Sc2ZrNiCu2Ga3 (Imm2)

This crystal was derived from Sc2ZrNiCu2Al3 (Amm2) by replacing Al by Ga, then rearranging the Sc and Zr atoms into a pattern of space group Imm2.

How was it computed?
Our DFT code relaxed the cell in r2SCAN, with our DFT code's soft PAW datasets, plane waves to 500 eV, Gaussian smearing of 0.1 eV. That geometry also served for the hybrid HSE06 (our DFT code). A copy was also relaxed with PBEsol (our DFT code).

Computing times, on virtual CPUs of a shared AMD EPYC server
Method | k-points | One run
r2SCAN (our DFT code) | 5×5×5 | 3.1 min on 2 CPUs
r2SCAN (VASP) | 5×5×5 | not given
PBEsol (our DFT code) | 5×5×5 | 2.7 min on 1 CPU
r2SCAN (our DFT code, second run) | 5×5×5 | 95 s on 2 CPUs
HSE06 (our DFT code) | 5×5×5 | 3.3 min on 12 CPUs
HISS (our DFT code) | 5×5×5 | 2.8 min on 12 CPUs
One run is the wall time to compute the 18-atom cell from scratch, at fixed geometry with those k-points, plus any analysis of its bands, orbitals and charges, which differs between methods.

The properties listed below are for a state with no moment on Ni. HSE06 tends to make a metal's bands too wide and its moments too large, so a GGA is often nearer to measurement. The density of states is a broadened average over interpolated bands, and can be 20% or more from the value at the Fermi level itself.

Where are the atoms?
The crystal is orthorhombic (Imm2). Its primitive cell in extended XYZ format, in Å:
18
Lattice="0 0 6.98 3.4539 -5.9663 0 3.416 5.9604 -3.49" pbc="T T T"
Ga 0.182 -0.314 1.717
Ga 0.182 -0.314 5.263
Ga 3.623 -3.214 1.751
Ga 3.623 -3.214 5.229
Ga 4.399 1.218 -1.739
Ga 4.399 1.218 1.739
Sc 2.037 1.184 3.49
Sc 4.829 -1.183 0
Sc 1.373 -2.372 0
Sc 1.356 -2.343 3.49
Zr 2.07 1.25 0
Zr 4.755 -1.179 3.49
Ni 2.747 -4.745 0
Ni 2.751 -4.752 3.49
Cu 2.733 -0.77 1.688
Cu 2.733 -0.77 5.292
Cu 2.723 3.207 -1.802
Cu 2.723 3.207 1.802

What does the calculation predict?
Method | Formation energy (eV/atom) | Volume per atom (Å³) | Density of states within 0.4 eV of E_F (states/eV per atom)
r2SCAN | −0.584 | 15.89 | 0.45
HSE06 | n/a | n/a | 0.34
PBEsol | −0.579 | 15.57 | 0.51

It has no band gap in r2SCAN. It has none in HSE06 or HISS either.

What is known of its stability?
At 0 K, the machine-learned potential SevenNet-0 finds no imaginary vibration in a supercell of 36 atoms.